Relaxed structures: Cu

A uniaxial stress strained pure Cu along [001]. Positive strain is tensile. The atoms and the rest of the lattice relaxed, so that the only stress is the imposed one.

Cu (Fm-3m), relaxed in MS0 (VASP):
{"group": "Fm-3m", "cell": {"a": 3.547}, "sites": [["Cu", "4a", 0, 0, 0]]}

Cu (Fm-3m), -2% uniaxial strain along [001], relaxed in r2SCAN (our DFT code):
{"group": "I4/mmm", "cell": {"a": 2.552, "c": 3.504}, "sites": [["Cu", "2a", 0, 0, 0]]}

Cu (Fm-3m), -2% uniaxial strain along [001], relaxed in PBEsol (our DFT code):
{"group": "I4/mmm", "cell": {"a": 2.542, "c": 3.492}, "sites": [["Cu", "2a", 0, 0, 0]]}

Cu (Fm-3m), -2% uniaxial strain along [001], relaxed in AM05 (VASP):
{"group": "I4/mmm", "cell": {"a": 2.543, "c": 3.493}, "sites": [["Cu", "2a", 0, 0, 0]]}

Cu (Fm-3m), -2% uniaxial strain along [001], relaxed in r2SCAN+D3(BJ)-ATM (our DFT code):
{"group": "I4/mmm", "cell": {"a": 2.542, "c": 3.491}, "sites": [["Cu", "2a", 0, 0, 0]]}

Cu (Fm-3m), -1% uniaxial strain along [001], relaxed in r2SCAN (our DFT code):
{"group": "I4/mmm", "cell": {"a": 2.54, "c": 3.54}, "sites": [["Cu", "2a", 0, 0, 0]]}

Cu (Fm-3m), -1% uniaxial strain along [001], relaxed in PBEsol (our DFT code):
{"group": "I4/mmm", "cell": {"a": 2.531, "c": 3.527}, "sites": [["Cu", "2a", 0, 0, 0]]}

Cu (Fm-3m), -1% uniaxial strain along [001], relaxed in AM05 (VASP):
{"group": "I4/mmm", "cell": {"a": 2.532, "c": 3.528}, "sites": [["Cu", "2a", 0, 0, 0]]}

Cu (Fm-3m), -1% uniaxial strain along [001], relaxed in r2SCAN+D3(BJ)-ATM (our DFT code):
{"group": "I4/mmm", "cell": {"a": 2.53, "c": 3.527}, "sites": [["Cu", "2a", 0, 0, 0]]}

Cu (Fm-3m), +1% uniaxial strain along [001], relaxed in r2SCAN (our DFT code):
{"group": "I4/mmm", "cell": {"a": 2.518, "c": 3.612}, "sites": [["Cu", "2a", 0, 0, 0]]}

Cu (Fm-3m), +1% uniaxial strain along [001], relaxed in PBEsol (our DFT code):
{"group": "I4/mmm", "cell": {"a": 2.509, "c": 3.598}, "sites": [["Cu", "2a", 0, 0, 0]]}

Cu (Fm-3m), +1% uniaxial strain along [001], relaxed in AM05 (VASP):
{"group": "I4/mmm", "cell": {"a": 2.51, "c": 3.6}, "sites": [["Cu", "2a", 0, 0, 0]]}

Cu (Fm-3m), +1% uniaxial strain along [001], relaxed in r2SCAN+D3(BJ)-ATM (our DFT code):
{"group": "I4/mmm", "cell": {"a": 2.508, "c": 3.598}, "sites": [["Cu", "2a", 0, 0, 0]]}

Cu (Fm-3m), +2% uniaxial strain along [001], relaxed in r2SCAN (our DFT code):
{"group": "I4/mmm", "cell": {"a": 2.508, "c": 3.647}, "sites": [["Cu", "2a", 0, 0, 0]]}

Cu (Fm-3m), +2% uniaxial strain along [001], relaxed in PBEsol (our DFT code):
{"group": "I4/mmm", "cell": {"a": 2.499, "c": 3.634}, "sites": [["Cu", "2a", 0, 0, 0]]}

Cu (Fm-3m), +2% uniaxial strain along [001], relaxed in AM05 (VASP):
{"group": "I4/mmm", "cell": {"a": 2.5, "c": 3.635}, "sites": [["Cu", "2a", 0, 0, 0]]}

Cu (Fm-3m), +2% uniaxial strain along [001], relaxed in MS0 (VASP):
{"group": "I4/mmm", "cell": {"a": 2.485, "c": 3.618}, "sites": [["Cu", "2a", 0, 0, 0]]}

Cu (Fm-3m), +2% uniaxial strain along [001], relaxed in r2SCAN+D3(BJ)-ATM (our DFT code):
{"group": "I4/mmm", "cell": {"a": 2.498, "c": 3.633}, "sites": [["Cu", "2a", 0, 0, 0]]}

Cu (Fm-3m), +2% uniaxial strain along [001], other dimensions held, relaxed in r2SCAN (our DFT code):
{"group": "I4/mmm", "cell": {"a": 2.529, "c": 3.647}, "sites": [["Cu", "2a", 0, 0, 0]]}

Cu (Fm-3m), +2% uniaxial strain along [001], other dimensions held, relaxed in PBEsol (our DFT code):
{"group": "I4/mmm", "cell": {"a": 2.519, "c": 3.634}, "sites": [["Cu", "2a", 0, 0, 0]]}

Cu (Fm-3m), +2% uniaxial strain along [001], other dimensions held, relaxed in AM05 (VASP):
{"group": "I4/mmm", "cell": {"a": 2.52, "c": 3.635}, "sites": [["Cu", "2a", 0, 0, 0]]}

Cu (Fm-3m), +2% uniaxial strain along [001], other dimensions held, relaxed in r2SCAN+D3(BJ)-ATM (our DFT code):
{"group": "I4/mmm", "cell": {"a": 2.519, "c": 3.633}, "sites": [["Cu", "2a", 0, 0, 0]]}
